Relaxed structures from a DFT study of Sn on P's site in AlP (F-43m)

They can include metastable forms and reference structures, such as a clean host or a free molecule. Learned potentials proposed many of the starting structures, and made any amorphous part.

A periodic cell (Al64P63Sn, atomic moments summing to 0.5 μB), relaxed in r2SCAN:
128
Lattice="-10.9567 0 10.9567 0 10.9567 10.9567 -10.9567 10.9567 0" pbc="T T T"
Al -5.477 2.739 2.736
Al -5.458 8.188 2.745
Al -8.091 10.829 2.873
P -4.102 4.107 4.104
P -6.842 6.832 4.116
P -12.307 12.328 4.092
P -9.584 9.529 4.159
Al -5.477 0.003 5.478
Al -2.733 2.739 5.473
Al -10.96 5.481 5.479
Al -5.476 5.463 5.48
Al -13.694 8.226 5.477
Al -8.212 8.186 5.501
Al -2.739 8.211 5.478
Al -5.455 10.95 5.503
Al -10.936 10.956 5.477
Al -8.203 13.688 5.489
P -4.109 6.837 6.848
P -12.326 9.602 6.843
P -15.065 12.332 6.848
P -12.321 15.064 6.842
P -6.853 4.107 6.854
P -9.593 6.847 6.851
P -6.843 9.577 6.85
P -9.58 12.328 6.853
Al -5.484 2.739 8.222
Al -13.698 5.487 8.215
Al -8.223 5.5 8.2
Al -16.437 8.225 8.22
Al -10.956 8.229 8.209
Al -5.478 8.21 8.218
Al -13.697 10.96 8.218
Al -8.208 10.953 8.217
Al -2.762 10.95 8.194
Al -10.954 13.695 8.218
Al -13.699 16.42 8.216
Al -10.961 19.142 8.195
P -9.619 4.166 9.543
P -6.847 6.845 9.586
P -12.338 6.876 9.576
P -15.072 9.602 9.589
P -9.586 9.593 9.585
P -4.11 9.577 9.583
P -17.823 12.328 9.605
P -12.328 12.329 9.587
P -6.843 12.33 9.583
P -15.072 15.063 9.592
P -9.584 15.066 9.584
P -12.332 17.788 9.58
Al -0.125 10.828 10.823
Al -8.145 2.936 10.878
Al -10.966 5.52 10.948
Al -5.476 10.953 10.948
Al -2.745 13.686 10.945
Al -16.433 5.48 10.954
Al -5.462 5.498 10.962
Al -13.705 8.229 10.958
Al -8.212 8.225 10.953
Al -16.439 10.957 10.978
Al -10.957 10.96 10.957
Al -13.697 13.695 10.96
Al -8.215 13.696 10.955
Al -10.958 16.428 10.955
Al -13.716 19.143 10.951
Al -8.221 19.167 10.962
P -12.365 4.163 12.297
P -15.063 6.847 12.322
P -9.587 6.867 12.326
P -17.758 9.532 12.333
P -12.328 9.592 12.327
P -6.845 9.593 12.326
Sn -20.544 12.24 12.327
P -15.062 12.328 12.333
P -9.587 12.33 12.326
P -4.112 12.328 12.319
P -12.33 15.066 12.329
P -6.844 15.066 12.323
P -15.068 17.803 12.332
P -9.588 17.794 12.325
P -12.372 20.488 12.32
P -17.765 15.12 12.357
Al -13.712 5.498 13.691
Al -8.207 5.522 13.706
Al -10.961 8.225 13.701
Al -5.468 8.23 13.696
Al -13.697 10.953 13.705
Al -8.217 10.961 13.696
Al -2.734 10.958 13.674
Al -16.428 13.687 13.709
Al -10.959 13.696 13.698
Al -13.697 16.436 13.7
Al -8.216 16.43 13.697
Al -10.952 19.167 13.692
Al -11.027 2.936 13.777
P -12.327 6.845 15.066
P -15.064 9.577 15.071
P -9.587 9.593 15.067
P -17.753 12.321 15.119
P -12.331 12.33 15.07
P -6.846 12.33 15.066
P -20.51 15.124 15.111
P -15.065 15.071 15.071
P -9.59 15.066 15.068
P -17.791 17.834 15.078
P -12.329 17.807 15.067
P -15.057 20.56 15.064
Al -8.218 8.23 16.444
Al -10.965 10.953 16.436
Al -13.702 13.697 16.441
Al -8.22 13.696 16.435
Al -16.431 16.443 16.439
Al -10.952 5.5 16.453
P -12.33 9.577 17.803
P -15.065 12.323 17.805
P -9.594 12.328 17.799
P -17.798 15.071 17.808
P -12.332 15.072 17.803
P -20.537 17.803 17.802
P -15.065 17.818 17.805
P -17.805 20.559 17.811
Al -8.239 10.957 19.176
Al -16.427 13.696 19.17
Al -10.969 13.687 19.165
Al -19.169 16.437 19.174
P -12.377 12.32 20.491
P -15.065 15.071 20.54
P -17.802 17.807 20.543
P -20.547 20.484 20.493

A periodic cell (Al64P63Sn, charge +2, atomic moments summing to 0.5 μB), relaxed in r2SCAN:
128
Lattice="-10.9567 0 10.9567 0 10.9567 10.9567 -10.9567 10.9567 0" pbc="T T T"
Al -8.228 8.21 0.019
Al -2.764 5.502 2.748
Al -10.938 8.211 2.731
Al -5.45 8.181 2.765
Al -0.2 3.022 2.929
Al -8.008 10.829 2.966
P -4.106 4.098 4.099
P -6.84 6.827 4.118
P -12.299 12.29 4.084
P -9.574 9.537 4.156
Al -2.747 2.76 5.489
Al -5.472 5.463 5.483
Al -0.009 5.501 5.503
Al -13.691 8.23 5.474
Al -8.193 8.179 5.511
Al -2.739 8.2 5.48
Al -10.915 10.947 5.503
Al -5.436 10.933 5.522
Al -8.193 13.682 5.522
P -6.857 4.099 6.849
P -4.107 6.83 6.849
P -12.325 9.603 6.843
P -15.066 12.31 6.849
P -12.315 15.054 6.849
P -9.604 6.849 6.853
P -6.839 9.574 6.859
P -9.576 12.327 6.863
Al -5.471 2.762 8.211
Al -8.21 5.506 8.189
Al -16.441 8.23 8.223
Al -10.958 8.236 8.219
Al -5.475 8.2 8.218
Al -0.023 8.186 8.193
Al -8.204 10.949 8.226
Al -2.782 10.935 8.174
Al -13.683 10.959 8.234
Al -10.947 13.693 8.233
Al -5.483 13.7 8.221
Al -13.699 16.421 8.215
Al -8.215 16.437 8.233
P -9.642 4.158 9.538
P -6.852 6.843 9.591
P -12.34 6.87 9.576
P -15.076 9.605 9.592
P -9.583 9.593 9.588
P -4.116 9.576 9.581
P -17.833 12.296 9.616
P -12.32 12.331 9.596
P -6.846 12.328 9.587
P -15.065 15.055 9.598
P -9.584 15.067 9.593
P -12.331 17.786 9.582
Al -0.221 10.843 10.733
Al -8.051 3.024 10.764
Al -10.961 5.539 10.949
Al -5.453 5.502 10.947
Al -2.762 8.187 10.934
Al -5.484 10.951 10.945
Al -2.785 13.688 10.931
Al -13.696 8.238 10.956
Al -8.213 8.231 10.952
Al -16.417 10.951 10.999
Al -10.952 10.956 10.962
Al -13.684 13.694 10.968
Al -8.217 13.691 10.958
Al -10.956 16.428 10.958
Al -5.493 16.438 10.955
P -12.363 4.145 12.271
P -15.06 6.848 12.31
P -9.588 6.871 12.325
P -17.768 9.545 12.342
P -12.328 9.594 12.33
P -6.848 9.594 12.322
Sn -20.511 12.153 12.318
P -15.054 12.328 12.339
P -9.588 12.328 12.327
P -4.122 12.33 12.315
P -12.322 15.068 12.33
P -6.852 15.067 12.324
P -15.068 17.807 12.342
P -9.586 17.797 12.328
P -12.354 20.51 12.319
P -17.773 15.099 12.372
Al -8.213 5.536 13.696
Al -10.961 8.232 13.699
Al -5.481 8.236 13.696
Al -13.69 10.95 13.709
Al -8.222 10.957 13.691
Al -2.762 10.952 13.657
Al -16.397 13.685 13.719
Al -10.957 13.692 13.696
Al -5.491 13.694 13.688
Al -13.682 16.439 13.699
Al -8.215 16.427 13.699
P -12.321 6.841 15.06
P -15.055 9.574 15.074
P -9.592 9.594 15.065
P -12.328 12.329 15.067
P -6.855 12.332 15.058
P -20.492 15.095 15.097
P -15.059 15.084 15.069
P -9.59 15.067 15.062
P -17.796 17.825 15.074
P -12.32 17.823 15.059
P -15.06 20.56 15.062
P -17.718 12.346 15.154
Al -8.217 8.237 16.432
Al -10.969 10.952 16.428
Al -5.492 10.959 16.421
Al -13.694 13.701 16.429
Al -8.225 13.696 16.423
Al -16.43 16.447 16.44
Al -10.959 16.44 16.421
P -12.332 9.576 17.796
P -15.066 12.342 17.804
P -9.598 12.33 17.791
P -17.8 15.084 17.814
P -12.336 15.086 17.792
P -20.527 17.805 17.801
P -15.068 17.829 17.803
P -17.809 20.56 17.811
Al -10.98 13.692 19.128
Al -8.254 10.955 19.151
Al -13.704 16.449 19.166
P -12.414 12.355 20.454
P -15.077 15.086 20.536
P -20.549 20.508 20.514
P -17.812 17.823 20.551

A periodic cell (Al64P63Sn, charge +2, atomic moments summing to 0.5 μB), relaxed in r2SCAN:
128
Lattice="-10.9567 0 10.9567 0 10.9567 10.9567 -10.9567 10.9567 0" pbc="T T T"
Al -8.23 8.21 0.021
Al -2.761 5.496 2.745
Al -10.94 8.214 2.731
Al -5.45 8.183 2.765
Al -0.247 3.015 2.973
Al -8.015 10.835 2.978
P -4.106 4.097 4.097
P -6.842 6.832 4.115
P -12.32 12.277 4.104
P -9.578 9.543 4.156
Al -2.758 2.755 5.496
Al -5.471 5.468 5.478
Al -0.008 5.494 5.499
Al -13.695 8.228 5.475
Al -8.196 8.185 5.508
Al -2.736 8.197 5.476
Al -10.919 10.941 5.513
Al -5.433 10.934 5.521
Al -8.191 13.677 5.525
P -6.853 4.105 6.842
P -4.104 6.833 6.845
P -9.603 6.855 6.849
P -12.331 9.6 6.848
P -12.315 15.052 6.846
P -6.839 9.578 6.856
P -15.072 12.31 6.853
P -9.578 12.326 6.866
Al -5.47 2.767 8.209
Al -8.206 5.513 8.182
Al -16.444 8.23 8.224
Al -10.96 8.233 8.22
Al -5.473 8.203 8.214
Al -0.024 8.188 8.194
Al -8.204 10.947 8.227
Al -2.781 10.936 8.171
Al -13.688 10.958 8.236
Al -10.949 13.692 8.234
Al -5.484 13.698 8.22
Al -13.695 16.424 8.211
Al -8.216 16.436 8.234
P -9.63 4.169 9.526
P -6.849 6.848 9.586
P -12.34 6.866 9.579
P -15.079 9.603 9.595
P -9.585 9.592 9.587
P -4.115 9.579 9.578
P -17.822 12.304 9.603
P -12.323 12.331 9.595
P -6.847 12.328 9.586
P -15.06 15.061 9.593
P -9.586 15.067 9.593
P -12.33 17.79 9.583
Al -0.24 10.849 10.742
Al -8.055 3.021 10.766
Al -10.952 5.534 10.943
Al -5.449 5.508 10.943
Al -8.212 8.231 10.949
Al -2.763 8.191 10.935
Al -5.486 10.949 10.944
Al -2.79 13.683 10.929
Al -13.696 8.236 10.955
Al -16.419 10.958 10.995
Al -10.953 10.957 10.96
Al -13.685 13.697 10.966
Al -8.219 13.691 10.958
Al -10.957 16.429 10.958
Al -5.495 16.437 10.954
Sn -20.434 12.146 12.242
P -12.349 4.126 12.267
P -15.06 6.845 12.309
P -9.588 6.87 12.322
P -17.773 9.553 12.341
P -12.328 9.594 12.329
P -6.85 9.594 12.321
P -15.055 12.331 12.337
P -9.589 12.329 12.326
P -4.127 12.329 12.316
P -12.324 15.07 12.329
P -6.854 15.067 12.324
P -15.067 17.812 12.34
P -9.589 17.799 12.329
P -12.359 20.513 12.323
P -17.762 15.11 12.361
Al -8.211 5.531 13.685
Al -10.959 8.232 13.696
Al -5.485 8.233 13.695
Al -2.775 10.947 13.661
Al -13.689 10.953 13.706
Al -8.223 10.958 13.69
Al -16.399 13.692 13.713
Al -10.957 13.695 13.695
Al -5.495 13.694 13.689
Al -13.683 16.442 13.698
Al -8.217 16.429 13.698
P -12.317 6.837 15.055
P -15.053 9.575 15.072
P -9.592 9.594 15.064
P -12.328 12.33 15.065
P -6.857 12.331 15.061
P -20.49 15.075 15.081
P -15.059 15.085 15.068
P -9.592 15.07 15.062
P -17.801 17.82 15.073
P -12.322 17.826 15.058
P -15.068 20.555 15.066
P -17.714 12.35 15.154
Al -8.219 8.235 16.43
Al -10.967 10.954 16.427
Al -5.497 10.958 16.425
Al -13.693 13.703 16.427
Al -8.225 13.699 16.422
Al -16.432 16.446 16.439
Al -10.96 16.444 16.421
P -12.33 9.577 17.793
P -15.064 12.343 17.803
P -9.598 12.333 17.791
P -17.801 15.084 17.814
P -12.335 15.088 17.791
P -20.528 17.803 17.8
P -15.072 17.827 17.805
P -17.815 20.558 17.812
Al -10.975 13.699 19.128
Al -8.252 10.961 19.153
Al -13.705 16.448 19.165
P -12.415 12.36 20.449
P -15.079 15.085 20.536
P -20.55 20.52 20.523
P -17.815 17.824 20.552

A periodic cell (Al27P26Sn, atomic moments summing to 0.5 μB), relaxed in r2SCAN:
54
Lattice="-8.2175 0 8.2175 0 8.2175 8.2175 -8.2175 8.2175 0" pbc="T T T"
Al -5.473 2.734 2.743
Al -2.739 5.469 2.736
Al -5.377 8.095 2.851
P -4.103 4.102 4.116
P -6.856 6.807 4.146
P -9.575 9.59 4.101
Al -10.956 5.48 5.481
Al -5.484 5.469 5.481
Al -8.202 8.219 5.48
Al -2.738 8.216 5.481
Al -10.956 10.949 5.481
Al -5.467 10.942 5.485
Al -8.213 13.685 5.481
P -6.881 4.146 6.821
P -4.104 6.834 6.845
P -9.593 6.871 6.843
P -9.592 12.318 6.847
P -12.337 9.588 6.862
P -6.843 9.588 6.854
Al -5.41 2.912 8.141
Al -0.098 8.094 8.108
Al -8.223 5.506 8.217
Al -10.959 8.216 8.236
Al -5.467 8.212 8.214
Al -2.737 10.944 8.212
Al -8.221 10.95 8.22
Al -10.956 13.686 8.224
Al -5.48 13.685 8.227
P -9.612 4.143 9.563
P -12.294 6.81 9.588
P -6.847 6.863 9.591
Sn -15.068 9.521 9.59
P -9.588 9.587 9.594
P -4.105 9.588 9.587
P -6.848 12.314 9.59
P -12.301 12.36 9.616
P -9.619 15.028 9.591
Al -2.733 8.217 10.945
Al -8.284 2.913 11.036
Al -5.471 5.506 10.964
Al -8.226 8.211 10.969
Al -10.956 10.943 10.969
Al -8.214 13.686 10.953
P -9.592 6.833 12.334
P -6.849 9.588 12.326
P -9.588 12.328 12.329
P -12.318 15.088 12.336
P -12.303 9.575 12.353
P -15.032 12.365 12.359
Al -5.491 8.218 13.7
Al -8.227 10.941 13.695
P -9.609 9.576 15.045
P -15.056 15.022 15.031
P -12.323 12.328 15.068

A periodic cell (Al27P26Sn, charge +3), relaxed in HSE06:
54
Lattice="-8.2175 0 8.2175 0 8.2175 8.2175 -8.2175 8.2175 0" pbc="T T T"
Al -5.486 5.462 0.036
Al -5.478 2.738 2.74
Al -8.176 5.462 2.734
Al -2.735 5.472 2.774
Al -0.291 3.079 3.03
Al -5.17 8.054 3.061
P -4.102 4.095 4.118
P -6.849 6.833 4.147
P -9.568 9.522 4.113
Al -2.729 2.765 5.491
Al -10.95 5.498 5.487
Al -5.447 5.473 5.486
Al -0.017 5.477 5.493
Al -8.167 8.215 5.544
Al -2.736 8.185 5.481
Al -5.458 10.949 5.555
P -6.912 4.14 6.823
P -4.105 6.843 6.864
P -9.588 6.866 6.85
P -12.33 9.522 6.87
P -6.83 9.595 6.881
P -9.569 12.313 6.866
Al -5.191 3.086 7.922
Al -0.314 8.085 7.888
Al -8.203 5.548 8.232
Al -2.717 5.483 8.198
Al -5.466 8.218 8.228
Al -8.196 10.948 8.241
Al -2.805 10.961 8.213
Al -10.896 8.216 8.269
P -9.608 4.136 9.524
P -12.298 6.837 9.588
P -6.842 6.879 9.593
Sn -15.029 9.217 9.589
P -9.557 9.594 9.605
P -4.123 9.601 9.588
P -6.838 12.322 9.595
P -9.57 15.077 9.615
P -12.294 12.347 9.662
Al -2.784 8.225 10.928
Al -5.481 5.547 10.955
Al -8.208 8.218 10.968
Al -10.881 10.949 10.978
P -9.572 6.843 12.329
P -6.847 9.599 12.313
P -9.579 12.382 12.321
P -12.312 15.081 12.335
P -12.234 9.662 12.419
P -14.991 12.344 12.357
Al -5.505 8.22 13.646
Al -8.221 10.964 13.626
P -9.683 9.683 14.966
P -12.33 12.379 15.075
P -15.039 15.067 15.069

A periodic cell (Al27P26Sn, charge +2, net moment 1 μB), relaxed in HSE06:
54
Lattice="-8.2175 0 8.2175 0 8.2175 8.2175 -8.2175 8.2175 0" pbc="T T T"
Al -5.481 5.471 0.027
Al -8.19 5.472 2.737
Al -2.731 5.47 2.764
Al -0.207 3.058 2.949
Al -5.246 8.072 2.987
P -4.103 4.09 4.114
P -9.545 9.545 4.088
P -6.839 6.813 4.153
Al -2.731 2.758 5.49
Al -10.949 5.496 5.485
Al -5.454 5.471 5.487
Al -8.164 8.213 5.518
Al -2.73 8.189 5.486
Al -5.449 10.944 5.53
Al -8.224 13.689 5.489
P -6.91 4.157 6.814
P -9.595 6.886 6.845
P -4.103 6.839 6.863
P -12.353 9.551 6.893
P -6.83 9.596 6.869
P -9.571 12.308 6.862
Al -5.293 3.057 8.02
Al -0.227 8.093 7.983
Al -8.213 5.548 8.219
Al -5.466 8.218 8.224
Al -8.197 10.949 8.239
Al -2.777 10.952 8.204
Al -10.942 13.691 8.21
Al -10.924 8.217 8.271
P -9.611 4.148 9.525
P -12.29 6.819 9.598
P -6.841 6.872 9.594
Sn -15.014 9.359 9.582
P -9.569 9.597 9.605
P -4.11 9.598 9.585
P -6.839 12.328 9.596
P -9.596 15.047 9.6
P -12.291 12.361 9.656
Al -2.76 8.22 10.925
Al -5.467 5.546 10.965
Al -8.21 8.22 10.967
Al -10.909 10.946 10.983
Al -5.479 10.951 10.955
P -9.571 6.839 12.33
P -6.849 9.599 12.323
P -9.581 12.365 12.326
P -12.308 15.1 12.344
P -12.25 9.623 12.403
P -14.991 12.357 12.36
Al -5.508 8.221 13.674
Al -8.229 10.956 13.656
P -9.65 9.636 14.999
P -12.324 12.365 15.074
P -15.05 15.043 15.051

A periodic cell (Al27P26Sn, charge +1, net moment 2 μB), relaxed in HSE06:
54
Lattice="-8.2175 0 8.2175 0 8.2175 8.2175 -8.2175 8.2175 0" pbc="T T T"
Al -5.484 5.483 0.017
Al -8.197 5.483 2.73
Al -2.736 5.471 2.748
Al -0.18 2.917 2.901
Al -5.287 8.109 2.936
P -4.105 4.102 4.109
P -6.839 6.824 4.14
P -9.604 9.547 4.13
Al -2.735 2.747 5.479
Al -10.955 5.483 5.476
Al -5.466 5.471 5.479
Al -8.191 8.207 5.502
Al -2.734 8.192 5.479
Al -5.466 10.949 5.507
Al -8.221 13.689 5.481
P -6.88 4.136 6.812
P -9.588 6.854 6.846
P -12.303 9.548 6.826
P -4.107 6.84 6.853
P -6.841 9.59 6.856
P -9.58 12.318 6.851
Al -5.321 2.917 8.028
Al -0.191 8.131 8.016
Al -8.213 5.5 8.218
Al -10.934 8.208 8.241
Al -5.474 8.213 8.217
Al -8.208 10.953 8.225
Al -2.77 10.957 8.208
Al -10.95 13.689 8.209
P -9.615 4.134 9.553
P -12.296 6.827 9.595
P -6.846 6.855 9.585
Sn -15.038 9.491 9.609
P -9.577 9.59 9.591
P -4.114 9.592 9.582
P -12.306 12.339 9.611
P -6.844 12.329 9.587
P -9.599 15.057 9.586
Al -5.482 5.496 10.95
Al -2.76 8.213 10.937
Al -8.215 8.213 10.957
Al -10.928 10.949 10.965
Al -5.478 10.956 10.952
P -9.578 6.84 12.324
P -6.849 9.592 12.315
P -15.036 12.341 12.348
P -9.582 12.354 12.313
P -12.326 15.068 12.321
P -12.259 9.618 12.392
Al -5.494 8.212 13.668
Al -8.224 10.958 13.659
P -9.65 9.632 14.998
P -15.061 15.054 15.046
P -12.334 12.354 15.069

A periodic cell (Al27P26Sn, charge -1), relaxed in HSE06:
54
Lattice="-8.2175 0 8.2175 0 8.2175 8.2175 -8.2175 8.2175 0" pbc="T T T"
Al -5.473 2.744 2.742
Al -8.216 5.487 2.742
Al -10.949 8.214 2.74
Al -0.085 2.824 2.829
Al -5.4 8.141 2.813
P -4.104 4.119 4.111
P -6.844 6.828 4.134
P -9.618 9.587 4.142
Al -8.213 2.735 5.491
Al -5.488 5.484 5.476
Al -13.693 8.214 5.481
Al -8.214 8.214 5.474
Al -10.954 10.952 5.477
P -6.842 4.139 6.818
P -4.103 6.85 6.841
P -12.29 9.586 6.811
P -6.847 9.59 6.847
P -9.589 12.339 6.842
P -9.58 6.845 6.851
Al -5.383 2.825 8.127
Al -0.076 8.136 8.138
Al -10.941 2.735 8.218
Al -13.69 5.486 8.216
Al -8.21 5.465 8.22
Al -10.958 8.214 8.216
Al -5.471 8.214 8.213
Al -8.219 10.964 8.212
Al -10.954 13.702 8.227
P -9.613 4.14 9.589
P -12.297 6.826 9.588
P -6.845 6.85 9.587
Sn -15.064 9.607 9.583
P -9.585 9.591 9.584
P -4.105 9.59 9.588
P -6.847 12.333 9.586
P -12.293 12.359 9.586
P -9.613 15.042 9.585
Al -10.955 5.482 10.945
Al -8.219 8.214 10.96
Al -10.965 10.952 10.956
Al -13.696 13.684 10.954
P -9.59 6.85 12.33
P -12.302 9.585 12.348
P -6.845 9.59 12.326
P -9.582 12.321 12.324
P -12.326 15.062 12.323
P -15.063 12.358 12.356
Al -10.955 8.234 13.694
Al -13.693 10.952 13.685
Al -16.421 13.701 13.695
Al -10.953 13.689 13.697
P -9.608 9.585 15.041
P -15.063 15.042 15.036
P -12.325 12.321 15.067

A periodic cell (Al27P26Sn, charge +1), relaxed in HSE06:
54
Lattice="-8.2175 0 8.2175 0 8.2175 8.2175 -8.2175 8.2175 0" pbc="T T T"
Al -2.733 5.457 2.748
Al -5.312 8.047 2.918
P -9.503 9.59 4.029
P -4.107 4.081 4.106
P -6.852 6.784 4.149
Al -2.74 2.739 5.478
Al -10.953 5.496 5.478
Al -5.465 5.459 5.48
Al -8.175 8.221 5.476
Al -2.736 8.187 5.477
Al -5.447 10.937 5.497
Al -8.225 13.674 5.473
P -6.921 4.174 6.806
P -4.108 6.827 6.849
P -9.611 6.914 6.827
P -6.834 9.592 6.849
P -9.585 12.297 6.846
P -12.407 9.593 6.93
Al -0.162 8.049 8.041
Al -5.429 3.053 8.157
Al -8.234 5.564 8.197
Al -5.465 8.215 8.208
Al -8.21 10.941 8.224
Al -2.747 10.937 8.192
Al -10.956 13.675 8.205
Al -5.481 13.672 8.224
Al -10.963 8.224 8.259
P -9.615 4.164 9.515
P -12.289 6.789 9.586
P -6.844 6.876 9.586
Sn -15.05 9.365 9.574
P -9.586 9.593 9.598
P -4.104 9.593 9.575
P -6.846 12.313 9.586
P -9.622 15.007 9.586
P -12.291 12.385 9.657
Al -2.729 8.223 10.915
Al -5.481 10.941 10.949
Al -8.211 13.673 10.949
Al -8.274 3.05 11.025
Al -5.453 5.564 10.976
Al -8.223 8.215 10.964
Al -10.942 10.94 10.981
P -9.582 6.826 12.322
P -6.857 9.593 12.325
P -9.594 12.34 12.332
P -12.299 15.132 12.349
P -12.279 9.579 12.371
P -14.985 12.384 12.362
Al -5.515 8.224 13.7
Al -8.241 10.94 13.679
P -9.628 9.579 15.018
P -15.057 15.001 15.021
P -12.314 12.34 15.06

A periodic cell (Al27P26Sn, charge +3), relaxed in HSE06:
54
Lattice="-8.2175 0 8.2175 0 8.2175 8.2175 -8.2175 8.2175 0" pbc="T T T"
Al -2.742 5.482 2.763
Al -0.249 3.083 2.991
Al -5.202 7.954 3.017
P -4.119 4.101 4.095
P -6.886 6.817 4.128
P -9.569 9.543 4.095
Al -2.739 2.788 5.477
Al -10.954 5.481 5.478
Al -5.453 5.482 5.472
Al -0.023 5.48 5.481
Al -8.187 8.22 5.526
Al -2.736 8.203 5.478
Al -5.468 10.937 5.524
P -6.907 4.153 6.806
P -4.109 6.85 6.849
P -9.598 6.867 6.834
P -12.34 9.544 6.864
P -6.837 9.589 6.862
P -9.573 12.315 6.858
Al -0.271 7.956 7.941
Al -5.228 3.087 7.965
Al -8.215 5.545 8.215
Al -2.732 5.481 8.188
Al -10.907 8.222 8.245
Al -5.476 8.215 8.22
Al -8.206 10.94 8.227
Al -2.78 10.939 8.211
Al -5.486 13.642 8.227
P -9.622 4.149 9.523
P -12.307 6.819 9.544
P -6.844 6.864 9.586
Sn -15.056 9.459 9.574
P -9.571 9.589 9.595
P -4.119 9.59 9.578
P -6.846 12.308 9.587
P -9.605 15.033 9.629
P -12.285 12.366 9.651
Al -2.783 8.223 10.93
Al -5.484 10.941 10.947
Al -8.204 13.642 10.948
Al -5.474 5.546 10.959
Al -8.211 8.215 10.954
Al -10.908 10.938 10.964
P -9.583 6.85 12.323
P -6.853 9.591 12.311
P -9.59 12.336 12.332
P -12.311 15.085 12.34
P -12.29 9.619 12.359
P -14.999 12.363 12.364
Al -5.503 8.223 13.649
Al -8.219 10.94 13.652
P -9.618 9.62 15.03
P -15.022 15.031 15.042
P -12.318 12.335 15.06

A periodic cell (Al27P26Sn, charge +2, net moment 3 μB), relaxed in HSE06:
54
Lattice="-8.2175 0 8.2175 0 8.2175 8.2175 -8.2175 8.2175 0" pbc="T T T"
Al -5.471 2.742 2.744
Al -2.733 5.489 2.764
Al -0.213 2.969 2.967
Al -5.237 7.999 2.979
P -4.106 4.119 4.111
P -6.872 6.833 4.138
P -9.61 9.559 4.149
Al -2.732 2.776 5.487
Al -10.949 5.485 5.485
Al -5.453 5.488 5.485
Al -0.01 5.488 5.489
Al -8.2 8.227 5.524
Al -2.731 8.217 5.486
Al -5.475 10.953 5.521
P -6.873 4.147 6.824
P -12.287 9.558 6.826
P -9.582 6.853 6.852
P -4.102 6.862 6.856
P -6.839 9.595 6.868
P -9.573 12.334 6.861
Al -5.25 2.969 8.004
Al -0.221 8.003 7.995
Al -8.203 5.518 8.23
Al -2.729 5.487 8.205
Al -10.909 8.228 8.234
Al -5.472 8.222 8.229
Al -8.206 10.958 8.229
Al -2.765 10.953 8.231
Al -5.477 13.663 8.232
P -9.611 4.148 9.56
P -12.297 6.833 9.559
P -6.839 6.864 9.595
Sn -15.056 9.608 9.592
P -9.567 9.595 9.596
P -4.112 9.594 9.595
P -6.84 12.323 9.596
P -12.286 12.363 9.63
P -9.601 15.049 9.63
Al -5.475 5.518 10.961
Al -8.206 8.222 10.962
Al -2.768 8.228 10.958
Al -10.914 10.953 10.96
Al -8.201 13.665 10.959
P -9.578 6.862 12.332
P -6.839 9.595 12.32
P -9.581 12.336 12.338
P -12.317 15.073 12.338
P -12.291 9.628 12.361
P -15.024 12.364 12.367
Al -5.479 8.229 13.667
Al -8.202 10.953 13.671
P -9.607 9.629 15.045
P -12.315 12.337 15.069
P -15.023 15.049 15.051

A periodic cell (Al27P26Sn, charge +3), relaxed in DD-RSH-CAM:
54
Lattice="-8.2175 0 8.2175 0 8.2175 8.2175 -8.2175 8.2175 0" pbc="T T T"
Al -5.486 5.462 0.037
Al -5.478 2.738 2.74
Al -8.175 5.462 2.734
Al -2.735 5.472 2.774
Al -0.29 3.079 3.031
Al -5.168 8.052 3.064
P -4.103 4.095 4.118
P -6.849 6.832 4.148
P -9.569 9.521 4.114
Al -2.729 2.765 5.491
Al -10.95 5.498 5.487
Al -5.447 5.472 5.486
Al -0.017 5.476 5.492
Al -8.167 8.216 5.545
Al -2.737 8.185 5.481
Al -5.458 10.948 5.555
P -6.913 4.14 6.823
P -4.105 6.844 6.864
P -9.588 6.866 6.85
P -12.33 9.521 6.87
P -6.83 9.595 6.882
P -9.568 12.313 6.866
Al -5.191 3.087 7.922
Al -0.317 8.083 7.885
Al -8.203 5.548 8.232
Al -2.717 5.483 8.198
Al -5.466 8.218 8.228
Al -8.196 10.948 8.241
Al -2.805 10.961 8.213
Al -10.896 8.216 8.27
P -9.608 4.136 9.523
P -12.297 6.836 9.587
P -6.842 6.88 9.593
Sn -15.03 9.223 9.589
P -9.556 9.594 9.605
P -4.123 9.601 9.588
P -6.838 12.322 9.595
P -9.571 15.076 9.616
P -12.294 12.347 9.664
Al -2.784 8.226 10.928
Al -5.481 5.547 10.955
Al -8.208 8.218 10.968
Al -10.88 10.949 10.978
P -9.572 6.843 12.329
P -6.847 9.599 12.312
P -9.579 12.382 12.322
P -12.312 15.081 12.335
P -12.233 9.663 12.42
P -14.989 12.345 12.357
Al -5.505 8.22 13.646
Al -8.221 10.964 13.626
P -9.684 9.683 14.965
P -12.33 12.379 15.075
P -15.039 15.066 15.068

A periodic cell (Al27P26Sn, charge +2, net moment 1 μB), relaxed in DD-RSH-CAM:
54
Lattice="-8.2175 0 8.2175 0 8.2175 8.2175 -8.2175 8.2175 0" pbc="T T T"
Al -5.481 5.471 0.028
Al -8.19 5.472 2.737
Al -2.731 5.47 2.763
Al -0.207 3.058 2.95
Al -5.245 8.07 2.989
P -4.103 4.091 4.114
P -9.545 9.544 4.088
P -6.84 6.814 4.153
Al -2.731 2.759 5.49
Al -10.949 5.496 5.485
Al -5.455 5.471 5.487
Al -8.164 8.213 5.518
Al -2.731 8.189 5.486
Al -5.45 10.943 5.53
Al -8.223 13.688 5.489
P -6.91 4.157 6.814
P -9.595 6.886 6.845
P -4.103 6.839 6.862
P -12.353 9.55 6.892
P -6.83 9.596 6.869
P -9.571 12.309 6.862
Al -5.291 3.059 8.018
Al -0.228 8.09 7.981
Al -8.213 5.548 8.219
Al -5.465 8.218 8.224
Al -8.197 10.949 8.239
Al -2.776 10.951 8.205
Al -10.942 13.691 8.21
Al -10.924 8.217 8.271
P -9.611 4.148 9.525
P -12.29 6.819 9.598
P -6.841 6.873 9.594
Sn -15.015 9.363 9.583
P -9.569 9.597 9.605
P -4.111 9.598 9.585
P -6.839 12.328 9.596
P -9.596 15.047 9.601
P -12.291 12.361 9.657
Al -2.76 8.22 10.925
Al -5.468 5.545 10.965
Al -8.21 8.219 10.967
Al -10.909 10.946 10.983
Al -5.479 10.951 10.955
P -9.571 6.839 12.33
P -6.849 9.599 12.323
P -9.581 12.365 12.326
P -12.308 15.1 12.344
P -12.25 9.623 12.403
P -14.991 12.357 12.361
Al -5.509 8.221 13.674
Al -8.228 10.955 13.656
P -9.65 9.636 14.998
P -12.324 12.365 15.074
P -15.05 15.043 15.051
